Relaxed structures: ScAl2

One point defect at a time was put into ScAl2: Al vacancy; Al-on-Sc antisite. The perfect cell has 24 atoms. Its lattice was held, and the atoms relaxed.

A neutral Al vacancy in ScAl2 (Fd-3m), 24-atom cell, relaxed in PBEsol (VASP):
{"group": "R-3m", "cell": {"a": 10.65, "c": 13.043}, "sites": [["Al", "9e", 0, 0.5, 0], ["Al", "18g", 0, 0.2492, 0.5], ["Al", "18h", 0.0824, 0.1648, 0.1582], ["Sc", "6c", 0, 0, 0.3751], ["Sc", "18h", 0.0072, 0.5036, 0.3768]]}

A neutral Al vacancy in ScAl2 (Fd-3m), 24-atom cell, relaxed in PBE (CP2K):
{"group": "R-3m", "cell": {"a": 10.727, "c": 13.138}, "sites": [["Al", "9e", 0, 0.5, 0], ["Al", "18g", 0, 0.2492, 0.5], ["Al", "18h", 0.0824, 0.1647, 0.1585], ["Sc", "6c", 0, 0, 0.3754], ["Sc", "18h", 0.0068, 0.5034, 0.3766]]}

A neutral Al-on-Sc antisite in ScAl2 (Fd-3m), 24-atom cell, relaxed in PBEsol (VASP):
{"group": "P-43m", "cell": {"a": 7.53}, "sites": [["Al", "1a", 0, 0, 0], ["Al", "4e", 0.3762, 0.3762, 0.3762], ["Al", "12i", 0.128, 0.128, 0.3798], ["Sc", "3c", 0, 0.5, 0.5], ["Sc", "4e", 0.2418, 0.2418, 0.7582]]}

A neutral Al-on-Sc antisite in ScAl2 (Fd-3m), 24-atom cell, relaxed in PBE (CP2K):
{"group": "P-43m", "cell": {"a": 7.585}, "sites": [["Al", "1a", 0, 0, 0], ["Al", "4e", 0.3762, 0.3762, 0.3762], ["Al", "12i", 0.1281, 0.1281, 0.3798], ["Sc", "3c", 0, 0.5, 0.5], ["Sc", "4e", 0.2415, 0.2415, 0.7585]]}
